Relaxed structures: PdSe2

Films of PdSe2 with (001) faces were cut to different thicknesses. Each has the bulk's composition, and bare surfaces. The in-plane lattice was held at the bulk's, and all atoms relaxed.

The (001) surface of PdSe2 (Pa-3), 6.2 Å film, relaxed in r2SCAN (VASP):
12
Lattice="6.2373 0 0 0 6.2373 0 0 0 17.5443" pbc="T T F"
Se 3.889 0.769 6.377
Se 0.77 2.349 6.377
Pd 6.228 0.018 7.017
Pd 3.109 3.101 7.017
Se 5.476 3.861 7.516
Se 2.358 5.495 7.516
Se 5.476 0.742 10.028
Se 2.358 2.377 10.028
Pd 6.228 3.137 10.527
Pd 3.109 6.219 10.527
Se 3.889 3.888 11.168
Se 0.77 5.468 11.168

The (001) surface of PdSe2 (Pa-3), 9.4 Å film, relaxed in r2SCAN (VASP):
18
Lattice="6.2373 0 0 0 6.2373 0 0 0 20.6658" pbc="T T F"
Se 3.967 0.748 6.39
Se 0.848 2.371 6.39
Pd 0.08 0.036 7.099
Pd 3.199 3.083 7.099
Se 5.605 3.822 7.606
Se 2.486 5.534 7.606
Se 5.524 0.713 9.708
Se 2.406 2.406 9.708
Pd 3.119 0 10.333
Pd 0 3.119 10.333
Se 3.831 3.831 10.957
Se 0.713 5.524 10.957
Se 3.751 0.704 13.06
Se 0.632 2.415 13.06
Pd 3.039 3.155 13.567
Pd 6.157 6.201 13.567
Se 5.389 3.866 14.276
Se 2.27 5.49 14.276

The (001) surface of PdSe2 (Pa-3), 12.5 Å film, relaxed in r2SCAN (VASP):
24
Lattice="6.2373 0 0 0 6.2373 0 0 0 23.7873" pbc="T T F"
Se 3.936 0.752 6.371
Se 0.817 2.366 6.371
Pd 0.051 0.041 7.097
Pd 3.169 3.078 7.097
Se 5.572 3.822 7.593
Se 2.453 5.534 7.593
Se 5.468 0.694 9.658
Se 2.35 2.424 9.658
Pd 3.052 0 10.29
Pd 6.171 3.119 10.29
Se 3.752 3.816 10.971
Se 0.633 5.54 10.971
Se 3.752 0.697 12.817
Se 0.633 2.421 12.817
Pd 6.171 0 13.497
Pd 3.052 3.118 13.497
Se 5.468 3.813 14.129
Se 2.35 5.543 14.129
Se 5.572 0.704 16.194
Se 2.453 2.415 16.194
Pd 0.051 3.16 16.69
Pd 3.169 6.196 16.69
Se 3.936 3.871 17.416
Se 0.817 5.485 17.416
